BaZnNiGa (R3m)

This crystal was derived from BaIrNiGa (R3m) by replacing Ir by Zn.

Method
r2SCAN: meta-GGA DFT (our DFT code), gave the structure
HSE06: hybrid DFT (our DFT code), relaxed for itself

Computing times, on virtual CPUs of a shared AMD EPYC server
Method | k-points | One run
r2SCAN (our DFT code) | 11×11×11 | 85 s on 1 CPU
r2SCAN+rVV10 (our DFT code) | 11×11×11 | 45 s on 1 CPU
HSE06 (our DFT code) | 9×9×9 | 57 s on 6 CPUs
One run is the wall time to compute the 4-atom cell from scratch, at fixed geometry with those k-points, plus any analysis of its bands, orbitals and charges, which differs between methods.

The properties listed below are for a state with no moment on Ni. The plasma energy is the unscreened one, from the bands' slopes on the Fermi surface, which was sampled on a fine grid of its own, and not on the k-mesh. It is not the plasmon's energy, which is shifted by transitions between bands. Among metals that have been measured, Drude fits to optical data mostly come within 10% of such values for simple and noble metals. They are up to about 40% lower for transition metals and their compounds, and lower still for strongly correlated ones. The mean over directions is a root mean square, and can be far from the value in any one direction: here the values in the basal plane and along c differ by a factor of up to 2.2. The resistivity is only the part that phonons cause in a perfect, ordered crystal, by the Boltzmann equation with harmonic phonons and no thermal expansion. In tests, half of 74 compounds measured 1.1 to 2 times r2SCAN's value, or 1.2 to 2.1 times PBEsol's, in part from their defects. A quarter measured more, carbides often several times as much, and a few about a third less than was computed. The mean over directions is the inverse of the mean conductivity, and is near a polycrystal's value. HSE06 tends to make a metal's bands too wide and its moments too large, so a GGA is often nearer to measurement.

Properties
Property | r2SCAN | HSE06
Formation energy (eV/atom) | −0.305 | −0.289
Volume per atom (Å³) | 22.87 | 23.39
Resistivity from phonons at 300 K (mean over directions), in μΩ cm | 33.7 | n/a
Drude plasma energy (mean over directions), in eV | 4.23 | n/a

It has no band gap in r2SCAN. It has none in HSE06 either. GAM in the program VASP disagrees on the formation energy, giving −0.062 eV/atom. Local-orbital LDA in the program SIESTA disagrees on the volume per atom, giving 21.16 Å³.

Stability
At 0 K, r2SCAN finds no imaginary vibration in a supercell of 256 atoms.

Structure
The crystal is trigonal (R3m). Its primitive cell in extended XYZ format, in Å:
4
Lattice="4.2553 0 0 -2.1276 -3.6852 0 0 2.4568 -5.8324" pbc="T T T"
Ni 0 0 -3.137
Ga 2.128 -1.228 -2.468
Ba 2.128 -1.228 -5.783
Zn 2.128 1.228 -3.139